Relaxed structures: Ni2Al5

The outermost plane of Al on both faces of a (001) film of Ni2Al5 was replaced by Ti, Ga or In. The film has 21 atoms in its cell. They relaxed, at the in-plane lattice that an earlier step gave it.

A (001) film of Ni2Al5, about 10 Å thick, relaxed in PBEsol:
21
Lattice="4.7232 0 0 -2.3616 6.3468 0 0 0 21.9947" pbc="T T F"
Al 0.642 4.321 6.697
Ni 3.332 0.387 6.906
Al 3.088 2.755 7.071
Al -1.687 5.457 7.291
Al 0.72 1.646 7.904
Ni 1.719 3.745 8.845
Al 0.724 6.128 9.082
Al -0.656 3.757 9.702
Ni -1.606 6.169 9.759
Al 1.819 1.87 10.472
Al 1.781 4.556 10.997
Al 4.18 0.896 11.523
Ni 3.117 2.943 12.236
Al -0.656 5.355 12.293
Al 0.724 2.984 12.912
Ni 1.719 5.367 13.15
Al 3.081 1.12 14.09
Al 3.037 3.655 14.703
Al 0.726 0.011 14.923
Ni 0.97 2.378 15.089
Al 0.642 4.791 15.298

A (001) film of Ni2Al5, about 10 Å thick, with Ti for the outermost Al, relaxed in PBEsol:
21
Lattice="4.7232 0 0 -2.3616 6.3468 0 0 0 21.6037" pbc="T T F"
Ti 0.691 4.108 6.51
Ni 3.535 0.267 6.603
Al 2.995 2.632 6.915
Al -1.608 5.34 7.151
Al 0.609 1.597 7.806
Ni 1.641 3.744 8.653
Al 0.707 6.105 8.776
Al -0.685 3.767 9.503
Ni -1.6 6.178 9.584
Al 1.826 1.871 10.281
Al 1.748 4.556 10.802
Al 4.188 0.894 11.322
Ni 3.123 2.935 12.02
Al -0.685 5.345 12.1
Al 0.707 3.007 12.828
Ni 1.641 5.368 12.95
Al 2.971 1.168 13.798
Al 3.115 3.772 14.453
Al 0.633 0.133 14.688
Ni 1.173 2.499 15
Ti 0.691 5.004 15.093

A (001) film of Ni2Al5, about 10 Å thick, with Ga for the outermost Al, relaxed in PBEsol:
21
Lattice="4.7232 0 0 -2.3616 6.3468 0 0 0 21.6037" pbc="T T F"
Ga 0.632 4.38 6.407
Ni 3.398 0.43 6.736
Al 3.128 2.772 6.877
Al -1.687 5.435 7.149
Al 0.762 1.647 7.669
Ni 1.708 3.74 8.639
Al 0.696 6.125 8.891
Al -0.675 3.741 9.531
Ni -1.632 6.162 9.578
Al 1.781 1.872 10.272
Al 1.748 4.556 10.802
Al 4.142 0.894 11.331
Ni 3.091 2.951 12.026
Al -0.675 5.372 12.072
Al 0.696 2.987 12.713
Ni 1.708 5.373 12.965
Al 3.123 1.119 13.934
Al 3.036 3.677 14.454
Al -1.595 6.34 14.727
Ni 1.037 2.336 14.867
Ga 0.632 4.732 15.197

A (001) film of Ni2Al5, about 10 Å thick, with In for the outermost Al, relaxed in PBEsol:
21
Lattice="4.7232 0 0 -2.3616 6.3468 0 0 0 21.6037" pbc="T T F"
In 0.684 4.227 5.957
Ni 3.448 0.375 6.73
Al 3.032 2.692 6.878
Al -1.63 5.392 7.198
Al 0.659 1.628 7.751
Ni 1.682 3.738 8.644
Al 0.715 6.108 8.875
Al -0.686 3.726 9.515
Ni -1.6 6.158 9.609
Al 1.807 1.872 10.269
Al 1.752 4.556 10.802
Al 4.169 0.893 11.335
Ni 3.123 2.954 11.995
Al -0.686 5.386 12.089
Al 0.715 3.004 12.729
Ni 1.682 5.374 12.96
Al 3.02 1.137 13.853
Al 3.093 3.72 14.406
Al 0.67 0.073 14.725
Ni 1.087 2.391 14.874
In 0.684 4.885 15.647
